Ta6Mo5Co (Immm)

The starting structure is a calculated one from the Alexandria database (agm006110927).

Method
Our DFT code relaxed the cell in r2SCAN, with our DFT code's soft PAW datasets, plane waves to 500 eV, Gaussian smearing of 0.1 eV. A copy was also relaxed with the hybrid HSE06 (our DFT code) and the machine-learned potential PET-OMat-S.

Computing times, on virtual CPUs of a shared AMD EPYC server
Method | k-points | One run
r2SCAN (our DFT code) | 7×7×7 | 2.5 min on 1 CPU
r2SCAN+rVV10 (our DFT code) | 7×7×7 | 88 s on 1 CPU
mTASK (VASP) | 7×7×7 | not given
HSE06 (our DFT code) | 7×7×7 | 64 s on 16 CPUs
HSE12 (our DFT code) | 7×7×7 | 80 s on 16 CPUs
PET-OMat-S | n/a | under 1 s on 1 CPU
One run is the wall time to compute the 12-atom cell from scratch, at fixed geometry with those k-points, plus any analysis of its bands, orbitals and charges, which differs between methods.

The properties listed below are for a state with no moment on Co. HSE06 tends to make a metal's bands too wide and its moments too large, so a GGA is often nearer to measurement. The density of states is a broadened average over interpolated bands, and can be 20% or more from the value at the Fermi level itself. The k-mesh alone can make changes of about 3% in the density of states, so its trend here is hardly resolved.

Structure
data_Ta6Mo5Co
_symmetry_space_group_name_H-M 'Immm'
_symmetry_Int_Tables_number 71
_cell_length_a 4.513
_cell_length_b 6.372
_cell_length_c 13.543
_cell_angle_alpha 90
_cell_angle_beta 90
_cell_angle_gamma 90
loop_
_atom_site_label
_atom_site_fract_x
_atom_site_fract_y
_atom_site_fract_z
Co1 0 0 0.5
Mo1 0.5 0 0
Mo2 0 0 0.1668
Mo3 0 0.5 0.1635
Ta1 0 0.2509 0
Ta2 0 0.2499 0.334

Properties
Property | Method and value
Formation energy (eV/atom) | r2SCAN gives −0.171, HSE06 gives −0.166, PET-OMat-S gives −0.175
Volume per atom (Å³) | r2SCAN gives 16.23, HSE06 gives 16.13, PET-OMat-S gives 16.47
Bulk modulus (GPa) | r2SCAN gives 239, PET-OMat-S gives 219
Density of states within 0.4 eV of E_F (states/eV per atom) | r2SCAN gives 0.59, HSE06 gives 0.47
Shear modulus (GPa) | r2SCAN gives 102, PET-OMat-S gives 76
Debye temperature from elasticity (K) | r2SCAN gives 357, PET-OMat-S gives 310

It has no band gap in r2SCAN, and the states at the Fermi level are mainly Mo d and Ta d. It has none in HSE06 or HSE12 either.

Stability
At 0 K, PBEsol in our DFT code finds no imaginary vibration at the zone centre.